Computed properties of WMo3N4 (Pmm2)

WMo3N4 was built from WMo3P4 (Pmm2; itself made from MoP by substitution) by replacing P by N.

How was it computed?
The geometry is from PBEsol (VASP, 520 eV cutoff) under symmetry constraints. Values from the machine-learned potential MACE-MPA-0 follow a separate relaxation.

Computing times, on virtual CPUs of a shared server
Method | k-points | One run
PBEsol (VASP) | 15×7×9 | 4.1 min on 2 CPUs
r2SCAN (VASP) | 15×7×9 | 4.3 min on 2 CPUs
MACE-MPA-0 | n/a | under 1 s on 1 CPU
One run is the wall time to compute the 8-atom cell from scratch, at fixed geometry with those k-points, plus any analysis of its bands, orbitals and charges, which differs between methods.

The density of states is a broadened average over interpolated bands, and can be 20% or more from the value at the Fermi level itself.

Where are the atoms?
data_WMo3N4
_symmetry_space_group_name_H-M 'Pmm2'
_symmetry_Int_Tables_number 25
_cell_length_a 2.838
_cell_length_b 5.694
_cell_length_c 4.936
_cell_angle_alpha 90
_cell_angle_beta 90
_cell_angle_gamma 90
loop_
_atom_site_label
_atom_site_fract_x
_atom_site_fract_y
_atom_site_fract_z
N1 0.5 0.2531 0.8351
N2 0.5 0 0.335
N3 0.5 0.5 0.3281
Mo1 0 0 0.0046
Mo2 0 0.2494 0.4976
W1 0 0.5 0.0002

What does the calculation predict?
Method | Formation energy (eV/atom) | Volume per atom (Å³) | Bulk modulus (GPa) | Density of states at E_F (states/eV per atom)
PBEsol | −0.490 | 9.97 | n/a | 0.53
MACE-MPA-0 | −0.358 | 9.89 | 423 | n/a

It has no band gap in PBEsol, and the states at the Fermi level are mainly Mo d.

What is known of its stability?
At 0 K, MACE-MPA-0 finds no imaginary vibration in a supercell of 32 atoms.